Relaxed structures: In2AlSb3

Films of In2AlSb3 with (11-20) faces were cut to different thicknesses. Each has the bulk's composition, and bare surfaces. Indices refer to the conventional cell of the ordered crystal (P3m1). On the cubic axes of the simpler crystal in which Al and In aren't told apart, (11-20) is of the type {110}. The in-plane lattice was held at the bulk's, and all atoms relaxed.

The (11-20) surface of In2AlSb3 (P3m1), 4.5 Å film, relaxed in r2SCAN (VASP):
12
Lattice="11.1379 0 0 0 7.8748 0 0 0 15.2634" pbc="T T F"
Sb 7.26 1.542 6.11
Sb 3.473 6.708 6.132
Sb 11.115 4.166 6.342
In 4.718 1.1 7.276
Al 1.118 6.372 7.317
In 8.514 3.737 7.371
Al 1.118 2.434 7.946
In 8.514 7.675 7.892
In 4.718 5.037 7.988
Sb 11.115 0.229 8.922
Sb 3.473 2.771 9.131
Sb 7.26 5.48 9.154

The (11-20) surface of In2AlSb3 (P3m1), 6.8 Å film, relaxed in r2SCAN (VASP):
18
Lattice="11.1379 0 0 0 7.8748 0 0 0 17.5268" pbc="T T F"
Sb 7.473 1.254 6.152
Sb 3.58 6.5 6.159
Sb 0.149 3.962 6.361
In 4.743 1.097 6.863
In 8.524 3.749 6.922
Al 1.091 6.362 7.05
Sb 11.117 0.231 8.763
In 8.22 0.278 8.763
Sb 3.497 2.79 8.763
Al 0.796 2.867 8.763
In 4.346 5.516 8.763
Sb 7.223 5.47 8.763
Al 1.091 6.362 10.477
In 8.524 3.749 10.605
In 4.743 1.097 10.663
Sb 0.149 3.962 11.166
Sb 7.473 1.254 11.375
Sb 3.58 6.5 11.368

The (11-20) surface of In2AlSb3 (P3m1), 9.1 Å film, relaxed in r2SCAN (VASP):
24
Lattice="11.1379 0 0 0 7.8748 0 0 0 19.7903" pbc="T T F"
Sb 7.446 1.275 6.072
Sb 3.574 6.515 6.094
Sb 0.164 3.95 6.376
In 4.769 1.043 6.97
In 8.574 3.666 7.045
Al 1.145 6.315 7.147
In 8.291 0.163 8.558
In 4.47 5.394 8.559
Al 0.842 2.77 8.694
Sb 0.014 0.159 8.843
Sb 3.525 2.733 8.842
Sb 7.306 5.391 8.848
Sb 7.306 1.454 10.942
Sb 0.014 4.096 10.947
Sb 3.525 6.671 10.948
Al 0.842 6.707 11.096
In 4.47 1.456 11.231
In 8.291 4.1 11.232
Al 1.145 2.377 12.643
In 8.574 7.603 12.745
In 4.769 4.981 12.82
Sb 0.164 0.013 13.414
Sb 3.574 2.578 13.697
Sb 7.446 5.213 13.718
